Relaxed structures: CaTi2O4

In CaTi2O4, one Ti atom in 12 was replaced by Zn or Pd. All runs used one cell of 42 atoms, in which the atoms and the lattice relaxed.

Zn substituting for Ti in CaTi2O4 (Cmcm), 1 in 12, relaxed in r2SCAN:
42
Lattice="4.6082 -4.8599 0.0124 -4.6082 -4.8599 0.0124 0 0.0256 -10.0186" pbc="T T T"
O 1.536 -4.818 -9.997
Ti -0.024 -6.018 -9.377
Ti 3.096 -6.018 -9.377
Zn -3.072 -6.189 -9.258
O 1.536 -7.411 -8.957
O -1.453 -7.485 -8.937
O -0.084 -2.625 -8.95
Ca 0.02 -8.542 -7.516
O 0.001 -5.427 -7.513
O 3.071 -5.427 -7.513
Ca -1.556 -3.682 -7.529
Ca 1.536 -3.663 -7.532
O -3.072 -5.412 -7.402
O -1.535 -7.444 -6.061
O 1.536 -7.431 -6.059
O -0.002 -2.584 -6.073
Ti -3.072 -6.052 -5.645
Ti -0.005 -6.041 -5.635
Ti 3.077 -6.041 -5.635
O -4.596 -4.856 -4.968
O -1.549 -4.856 -4.968
O 1.536 -4.859 -4.975
Ti -3.072 -3.623 -4.36
Ti -0.008 -3.642 -4.366
Ti 3.08 -3.642 -4.366
O 0.001 -7.109 -3.929
O 1.536 -2.271 -3.941
O -1.537 -2.249 -3.941
Ca 1.536 -5.986 -2.512
O -0.026 -4.258 -2.498
O 3.098 -4.258 -2.498
O -3.072 -4.233 -2.491
Ca 0.022 -1.173 -2.462
Ca -1.558 -6.033 -2.449
O 0.023 -7.091 -1.067
O 1.536 -2.327 -1.087
O -1.559 -2.231 -1.079
Ti -3.072 -3.603 -0.654
Ti -0.02 -3.639 -0.64
Ti 3.092 -3.639 -0.64
O -4.557 -4.853 -0.001
O -1.587 -4.853 -0.001

Zn substituting for Ti in CaTi2O4 (Cmcm), 1 in 12, relaxed in PBEsol:
42
Lattice="4.5426 -4.8574 0.0115 -4.5426 -4.8574 0.0115 0 0.0238 -10.0041" pbc="T T T"
Ti 0.003 -6.039 -9.353
Ti 3.025 -6.039 -9.353
Zn -3.028 -6.178 -9.228
O -1.423 -7.476 -8.917
O 1.514 -7.428 -8.927
O -0.091 -2.619 -8.928
Ca 0.013 -8.555 -7.497
O 0.011 -5.44 -7.504
O 3.017 -5.44 -7.504
Ca -1.527 -3.698 -7.508
Ca 1.514 -3.665 -7.519
O -3.028 -5.405 -7.392
O -1.515 -7.436 -6.059
O 1.514 -7.436 -6.06
O 0.001 -2.578 -6.07
Ti -3.028 -6.053 -5.636
Ti 0.006 -6.05 -5.637
Ti 3.023 -6.05 -5.637
O 0 -9.701 -4.972
O -1.514 -4.844 -4.983
O 1.514 -4.848 -4.981
Ti -3.028 -3.629 -4.35
Ti -0.003 -3.631 -4.351
Ti 3.032 -3.631 -4.351
O -0.001 -7.105 -3.914
O 1.514 -2.258 -3.92
O -1.513 -2.247 -3.926
Ca 1.514 -5.987 -2.51
O -3.028 -4.231 -2.492
O -0.016 -4.239 -2.495
O 3.044 -4.239 -2.495
Ca 0.014 -1.157 -2.457
Ca -1.528 -6.014 -2.446
O 0.022 -7.102 -1.075
O 1.514 -2.3 -1.09
O -1.536 -2.244 -1.086
Ti -3.028 -3.616 -0.663
Ti -0.007 -3.624 -0.649
Ti 3.036 -3.624 -0.649
O -4.523 -4.855 -0.006
O -1.534 -4.855 -0.006
O 1.514 -4.836 0.012

Zn substituting for Ti in CaTi2O4 (Cmcm), 1 in 12, relaxed in HSE06:
42
Lattice="4.673 -4.7987 0.0205 -4.673 -4.7987 0.0205 0 0.042 -9.9848" pbc="T T T"
O 1.558 -4.733 -9.911
Ti -0.047 -5.891 -9.366
Ti 3.162 -5.891 -9.366
Zn -3.115 -6.108 -9.238
O -1.47 -7.383 -8.919
O 1.558 -7.289 -8.949
O -0.088 -2.584 -8.939
Ca 0.026 -8.39 -7.498
O -0.009 -5.331 -7.476
O 3.125 -5.331 -7.476
Ca -1.584 -3.591 -7.518
Ca 1.558 -3.579 -7.511
O -3.115 -5.329 -7.36
O -1.551 -7.34 -6.028
O 1.558 -7.32 -6.03
O -0.007 -2.541 -6.048
Ti -3.115 -5.907 -5.594
Ti -0.009 -5.92 -5.6
Ti 3.125 -5.92 -5.6
O -1.563 -4.855 -4.793
O 1.558 -4.857 -4.818
O 0.005 -0.056 -4.814
Ti -3.115 -3.578 -4.384
Ti -0.003 -3.589 -4.386
Ti 3.119 -3.589 -4.386
O 1.558 -2.258 -3.955
O -1.552 -2.227 -3.968
O -0.006 -7.026 -3.947
Ca -1.585 -5.969 -2.456
Ca 1.558 -5.912 -2.541
O -0.03 -4.223 -2.47
O 3.145 -4.223 -2.47
Ca 0.027 -1.17 -2.477
O -3.115 -4.167 -2.436
O 1.558 -2.319 -1.087
O -1.605 -2.192 -1.068
O 0.047 -6.991 -1.048
Ti -0.02 -3.616 -0.636
Ti 3.136 -3.616 -0.636
Ti -3.115 -3.54 -0.647
O -4.588 -4.766 -0.001
O -1.642 -4.766 -0.001

Pd substituting for Ti in CaTi2O4 (Cmcm), 1 in 12, relaxed in r2SCAN:
42
Lattice="4.5923 -4.8715 0.0196 -4.5848 -4.8645 0.0159 -0.0042 0.0369 -10.2042" pbc="T T T"
Ti -0.016 -6.125 -9.499
Ti 3.041 -6.092 -9.532
Pd -2.536 -5.608 -9.256
O -1.341 -7.638 -9.095
O 1.487 -7.443 -9.095
O -0.221 -2.7 -9.141
Ca 1.505 -3.513 -7.749
Ca 0.007 -8.603 -7.565
O 0.042 -5.455 -7.596
O 3.028 -5.472 -7.644
Ca -1.557 -3.677 -7.531
O -3.129 -5.414 -7.305
O -1.539 -7.454 -6.127
O 1.51 -7.448 -6.117
O -0.015 -2.584 -6.132
Ti 0.003 -6.055 -5.748
Ti 3.033 -6.047 -5.734
Ti -3.072 -6.065 -5.632
O -1.531 -4.853 -5.011
O 1.513 -4.861 -5.048
O 4.561 -4.864 -4.999
Ti -3.081 -3.615 -4.382
Ti -0.009 -3.633 -4.395
Ti 3.042 -3.646 -4.405
O -0.014 -7.109 -3.997
O 1.514 -2.274 -3.973
O -1.546 -2.235 -4.012
O 3.031 -4.261 -2.562
O -3.109 -4.216 -2.562
O 0.037 -4.236 -2.613
Ca -1.537 -5.997 -2.519
Ca 1.512 -6.04 -2.534
Ca -0.023 -1.131 -2.487
O 1.515 -2.345 -1.209
O 0.035 -7.158 -1.051
O -1.594 -2.256 -1.081
Ti 2.963 -3.615 -0.662
O -1.415 -4.835 -0.551
Ti -3.112 -3.73 -0.629
Ti 0.08 -3.538 -0.648
O 4.476 -4.897 -0.214
O 1.482 -4.863 0.014

Pd substituting for Ti in CaTi2O4 (Cmcm), 1 in 12, relaxed in PBEsol:
42
Lattice="4.5541 -4.8503 0.0181 -4.5463 -4.843 0.0126 -0.0062 0.0319 -10.1649" pbc="T T T"
O 1.469 -4.806 -10.147
Ti -0.009 -6.093 -9.467
Ti 3.012 -6.072 -9.495
Pd -2.514 -5.587 -9.217
O -1.332 -7.603 -9.057
O 1.473 -7.415 -9.06
O -0.224 -2.692 -9.099
Ca 1.492 -3.505 -7.727
O 3 -5.458 -7.618
O 0.047 -5.44 -7.575
Ca 0.006 -8.571 -7.541
Ca -1.543 -3.67 -7.498
O -3.107 -5.409 -7.296
O -1.526 -7.418 -6.113
O 1.497 -7.416 -6.106
O -0.015 -2.573 -6.114
Ti 0.005 -6.031 -5.731
Ti 3.005 -6.026 -5.717
Ti -3.047 -6.05 -5.619
O -1.522 -4.83 -5.003
O 1.502 -4.837 -5.034
O 4.524 -4.841 -4.992
Ti -3.058 -3.598 -4.367
Ti -0.01 -3.62 -4.376
Ti 3.019 -3.63 -4.385
O -0.012 -7.082 -3.976
O 1.5 -2.27 -3.95
O -1.535 -2.233 -3.989
O -3.087 -4.194 -2.55
O 0.035 -4.213 -2.594
Ca -1.526 -5.969 -2.514
Ca 1.5 -6.008 -2.526
O 3.008 -4.235 -2.549
Ca -0.025 -1.127 -2.475
O 1.501 -2.326 -1.213
O 0.037 -7.125 -1.056
O -1.584 -2.254 -1.085
Ti 2.937 -3.591 -0.659
O -1.409 -4.834 -0.55
Ti -3.091 -3.711 -0.634
Ti 0.077 -3.524 -0.645
O 4.438 -4.886 -0.206
